Computed properties of Ir2Pt2GeSi (P3m1)

This crystal was modelled from Ir2Ni2GeSi (P3m1; itself made from Ni2Si by substitution) by replacing Ni by Pt.

PBE: plane-wave DFT (VASP), gave the structure
PET-OMat-S: machine-learned potential, relaxed for itself

Computing times, on virtual CPUs of a shared server
Method | k-points | One run
PBE (VASP) | 10×10×7 | 2.3 min on 1 CPU
r2SCAN (VASP) | 10×10×7 | 4.1 min on 4 CPUs
PET-OMat-S | n/a | under 1 s on 1 CPU
One run is the wall time to compute the 6-atom cell from scratch, at fixed geometry with those k-points, plus any analysis of its bands, orbitals and charges, which differs between methods.

The cell's proportions changed by 22% as it relaxed. The density of states is a broadened average over interpolated bands, and can be 20% or more from the value at the Fermi level itself.

Formation energy (eV/atom): PBE gives −0.314, PET-OMat-S gives −0.318
Volume per atom (Å³): PBE gives 15.65, PET-OMat-S gives 15.72
Bulk modulus (GPa): PET-OMat-S gives 187
Density of states at E_F (states/eV per atom): PBE gives 0.50

It has no band gap in PBE, and the states at the Fermi level are mainly Ir d and Pt d.

At 0 K, PET-OMat-S finds no imaginary vibration in a supercell of 48 atoms.

data_Ir2Pt2GeSi
_symmetry_space_group_name_H-M 'P3m1'
_symmetry_Int_Tables_number 156
_cell_length_a 4.027
_cell_length_b 4.027
_cell_length_c 6.685
_cell_angle_alpha 90
_cell_angle_beta 90
_cell_angle_gamma 120
loop_
_atom_site_label
_atom_site_fract_x
_atom_site_fract_y
_atom_site_fract_z
Si1 0 0 0.3279
Pt1 0 0 0.7009
Pt2 0.3333 0.6667 0.9755
Ge1 0.6667 0.3333 0.8282
Ir1 0.6667 0.3333 0.2137
Ir2 0.3333 0.6667 0.4538